Relaxed structures: ZrGeO4

Films of ZrGeO4 with (001) faces were cut to different thicknesses. Each has the bulk's composition, and bare surfaces. The in-plane lattice was held at the bulk's, and all atoms relaxed.

The (001) surface of ZrGeO4 (I41/a), 5.3 Å film, relaxed in r2SCAN (VASP):
12
Lattice="4.8788 0 0 0 4.8788 0 0 0 17.3799" pbc="T T F"
O 3.618 1.4 6.5
O 1.261 3.479 6.5
Ge 0 2.439 7.209
Zr 2.439 0 7.46
O 0.875 1.165 8.119
O 4.004 3.714 8.119
O 3.314 1.165 9.261
O 1.564 3.714 9.261
Zr 0 0 9.92
Ge 2.439 2.439 10.171
O 1.178 1.4 10.88
O 3.701 3.479 10.88

The (001) surface of ZrGeO4 (I41/a), 7.9 Å film, relaxed in r2SCAN (VASP):
18
Lattice="4.8788 0 0 0 4.8788 0 0 0 20.014" pbc="T T F"
O 3.635 1.393 6.472
O 1.243 3.486 6.472
Ge 0 2.439 7.198
Zr 2.439 0 7.426
O 0.89 1.192 8.136
O 3.988 3.687 8.136
O 3.288 1.106 9.195
O 1.59 3.773 9.195
Zr 0 0 10.007
Ge 2.439 2.439 10.007
O 1.106 1.59 10.819
O 3.773 3.288 10.819
O 3.687 0.89 11.878
O 1.192 3.988 11.878
Zr 0 2.439 12.588
Ge 2.439 0 12.816
O 1.393 1.243 13.542
O 3.486 3.635 13.542

The (001) surface of ZrGeO4 (I41/a), 10.5 Å film, relaxed in r2SCAN (VASP):
24
Lattice="4.8788 0 0 0 4.8788 0 0 0 22.6481" pbc="T T F"
O 3.639 1.392 6.461
O 1.24 3.487 6.461
Ge 0 2.439 7.19
Zr 2.439 0 7.415
O 0.891 1.195 8.133
O 3.988 3.684 8.133
O 3.286 1.109 9.173
O 1.592 3.77 9.173
Zr 0 0 9.995
Ge 2.439 2.439 9.987
O 1.128 1.596 10.84
O 3.751 3.283 10.84
O 3.751 0.843 11.808
O 1.128 4.035 11.808
Ge 2.439 0 12.661
Zr 0 2.439 12.653
O 1.592 1.33 13.475
O 3.286 3.549 13.475
O 3.988 1.244 14.515
O 0.891 3.634 14.515
Zr 2.439 2.439 15.233
Ge 0 0 15.458
O 1.24 1.047 16.187
O 3.639 3.831 16.187
